Relaxed structures: NiSe

In NiSe, every Se atom was replaced by S or Te. Each began in the structure of NiSe, and the atoms and the lattice relaxed within its symmetry.

NiSe (P63/mmc), relaxed in optB88-vdW (VASP):
{"group": "P6_3/mmc", "cell": {"a": 3.705, "c": 5.262}, "sites": [["Ni", "2a", 0, 0, 0], ["Se", "2c", "1/3", "2/3", 0.25]]}

NiSe (P63/mmc), relaxed in rSCAN (VASP):
{"group": "P6_3/mmc", "cell": {"a": 3.652, "c": 5.243}, "sites": [["Ni", "2a", 0, 0, 0], ["Se", "2c", "1/3", "2/3", 0.25]]}

NiS (P63/mmc), relaxed in optB88-vdW (VASP):
{"group": "P6_3/mmc", "cell": {"a": 3.454, "c": 5.227}, "sites": [["Ni", "2a", 0, 0, 0], ["S", "2c", "1/3", "2/3", 0.25]]}

NiS (P63/mmc), relaxed in rSCAN (VASP):
{"group": "P6_3/mmc", "cell": {"a": 3.411, "c": 5.197}, "sites": [["Ni", "2a", 0, 0, 0], ["S", "2c", "1/3", "2/3", 0.25]]}

NiTe (P63/mmc), relaxed in r2SCAN (VASP):
{"group": "P6_3/mmc", "cell": {"a": 3.99, "c": 5.297}, "sites": [["Ni", "2a", 0, 0, 0], ["Te", "2c", "1/3", "2/3", 0.25]]}

NiTe (P63/mmc), relaxed in PBEsol (GPAW):
{"group": "P6_3/mmc", "cell": {"a": 3.965, "c": 5.171}, "sites": [["Ni", "2a", 0, 0, 0], ["Te", "2c", "1/3", "2/3", 0.25]]}

NiTe (P63/mmc), relaxed in optB88-vdW (VASP):
{"group": "P6_3/mmc", "cell": {"a": 4.036, "c": 5.33}, "sites": [["Ni", "2a", 0, 0, 0], ["Te", "2c", "1/3", "2/3", 0.25]]}

NiTe (P63/mmc), relaxed in rSCAN (VASP):
{"group": "P6_3/mmc", "cell": {"a": 3.988, "c": 5.291}, "sites": [["Ni", "2a", 0, 0, 0], ["Te", "2c", "1/3", "2/3", 0.25]]}

NiS (P63/mmc), held on the lattice of NiSe, spin-polarized, relaxed in r2SCAN (VASP):
{"group": "P6_3/mmc", "cell": {"a": 3.652, "c": 5.262}, "sites": [["Ni", "2a", 0, 0, 0], ["S", "2c", "1/3", "2/3", 0.25]]}

NiS (P63/mmc), held on the lattice of NiSe, spin-polarized, relaxed in optB88-vdW (VASP):
{"group": "P6_3/mmc", "cell": {"a": 3.705, "c": 5.262}, "sites": [["Ni", "2a", 0, 0, 0], ["S", "2c", "1/3", "2/3", 0.25]]}

NiS (P63/mmc), held on the lattice of NiSe, spin-polarized, relaxed in rSCAN (VASP):
{"group": "P6_3/mmc", "cell": {"a": 3.652, "c": 5.243}, "sites": [["Ni", "2a", 0, 0, 0], ["S", "2c", "1/3", "2/3", 0.25]]}
